Relaxed structures: Zn6TeS2Se3

In Zn6TeS2Se3, every Zn atom was replaced by Mg, Cd or Hg. Each began in the structure of Zn6TeS2Se3, and the atoms and the lattice relaxed within its symmetry.

Zn6TeS2Se3 (C2), relaxed in PBE (CP2K):
{"group": "C2", "cell": {"a": 12.802, "b": 5.72, "c": 8.106, "beta": 108.45}, "sites": [["S", "4c", 0.1703, 0.3319, 0.8423], ["Se", "2a", 0, 0.834, 0], ["Se", "4c", 0.1664, 0.3331, 0.327], ["Te", "2b", 0, 0.8358, 0.5], ["Zn", "4c", 0.0068, 0.5632, 0.765], ["Zn", "4c", 0.172, 0.0782, 0.0786], ["Zn", "4c", 0.1758, 0.1087, 0.5966]]}

Cd6TeS2Se3 (C2), relaxed in PBE (CP2K):
{"group": "C2", "cell": {"a": 13.848, "b": 6.188, "c": 8.763, "beta": 108.47}, "sites": [["Cd", "4c", 0.0062, 0.8988, 0.2628], ["Cd", "4c", 0.171, 0.4114, 0.579], ["Cd", "4c", 0.1749, 0.4399, 0.0947], ["S", "4c", 0.1701, 0.6651, 0.3416], ["Se", "2b", 0, 0.1676, 0.5], ["Se", "4c", 0.1664, 0.666, 0.8273], ["Te", "2a", 0, 0.1699, 0]]}

Hg6TeS2Se3 (C2), relaxed in PBE (CP2K):
{"group": "C2", "cell": {"a": 13.994, "b": 6.26, "c": 8.845, "beta": 108.4}, "sites": [["Hg", "4c", 0.0078, 0.5656, 0.7621], ["Hg", "4c", 0.1707, 0.0766, 0.0813], ["Hg", "4c", 0.1743, 0.1069, 0.5937], ["S", "4c", 0.1703, 0.3307, 0.8421], ["Se", "2a", 0, 0.8335, 0], ["Se", "4c", 0.1659, 0.3349, 0.3275], ["Te", "2b", 0, 0.8373, 0.5]]}
